Relaxed structures: BiSbSe3

One point defect at a time was put into BiSbSe3: Se vacancy (next to 3 Sb); Se vacancy (next to 3 Bi); Sb vacancy. The perfect cell has 35 atoms. Its lattice was held, and the atoms relaxed.

A neutral Se vacancy (next to 3 Sb) in BiSbSe3 (R3m), 35-atom cell, relaxed in PBE+D3(BJ) (VASP):
{"group": "R3", "cell": {"a": 10.808, "c": 28.229}, "sites": [["Bi", "3a", 0, 0, 0.5987], ["Bi", "9b", 0.0427, 0.2361, 0.2673], ["Bi", "9b", 0.1432, 0.7148, 0.5996], ["Sb", "3a", 0, 0, 0.4002], ["Sb", "9b", 0.048, 0.2387, 0.0671], ["Sb", "9b", 0.1529, 0.7123, 0.401], ["Se", "3a", 0, 0, 0.002], ["Se", "3a", 0, 0, 0.2109], ["Se", "9b", 0.0465, 0.2364, 0.6691], ["Se", "9b", 0.0498, 0.2352, 0.8759], ["Se", "9b", 0.0514, 0.2416, 0.4533], ["Se", "9b", 0.1356, 0.7067, 0.0035], ["Se", "9b", 0.141, 0.7151, 0.7866], ["Se", "9b", 0.1435, 0.7175, 0.2101]]}

A neutral Se vacancy (next to 3 Bi) in BiSbSe3 (R3m), 35-atom cell, relaxed in PBE+D3(BJ) (VASP):
{"group": "R3", "cell": {"a": 10.808, "c": 28.229}, "sites": [["Bi", "3a", 0, 0, 0.4568], ["Bi", "9b", 0.0443, 0.2198, 0.124], ["Bi", "9b", 0.1447, 0.717, 0.4565], ["Sb", "3a", 0, 0, 0.2592], ["Sb", "9b", 0.0472, 0.237, 0.9246], ["Sb", "9b", 0.1422, 0.7115, 0.2567], ["Se", "3a", 0, 0, 0.6439], ["Se", "3a", 0, 0, 0.8596], ["Se", "9b", 0.0418, 0.2366, 0.5249], ["Se", "9b", 0.049, 0.2391, 0.3113], ["Se", "9b", 0.0518, 0.2441, 0.7344], ["Se", "9b", 0.1404, 0.7132, 0.8593], ["Se", "9b", 0.142, 0.7196, 0.0678], ["Se", "9b", 0.1484, 0.7161, 0.645]]}

A neutral Sb vacancy in BiSbSe3 (R3m), 35-atom cell, spin-polarized, relaxed in PBE+D3(BJ) (VASP):
{"group": "R3", "cell": {"a": 10.808, "c": 28.229}, "sites": [["Bi", "3a", 0, 0, 0.8834], ["Bi", "9b", 0.0455, 0.2367, 0.5523], ["Bi", "9b", 0.1363, 0.707, 0.8881], ["Sb", "9b", 0.0467, 0.2431, 0.3534], ["Sb", "9b", 0.1452, 0.7247, 0.6869], ["Se", "3a", 0, 0, 0.0716], ["Se", "3a", 0, 0, 0.2856], ["Se", "3a", 0, 0, 0.4941], ["Se", "9b", 0.0426, 0.2345, 0.9544], ["Se", "9b", 0.0467, 0.249, 0.7394], ["Se", "9b", 0.0496, 0.2379, 0.1626], ["Se", "9b", 0.1367, 0.7071, 0.0732], ["Se", "9b", 0.1441, 0.7158, 0.2882], ["Se", "9b", 0.1441, 0.7165, 0.4945]]}
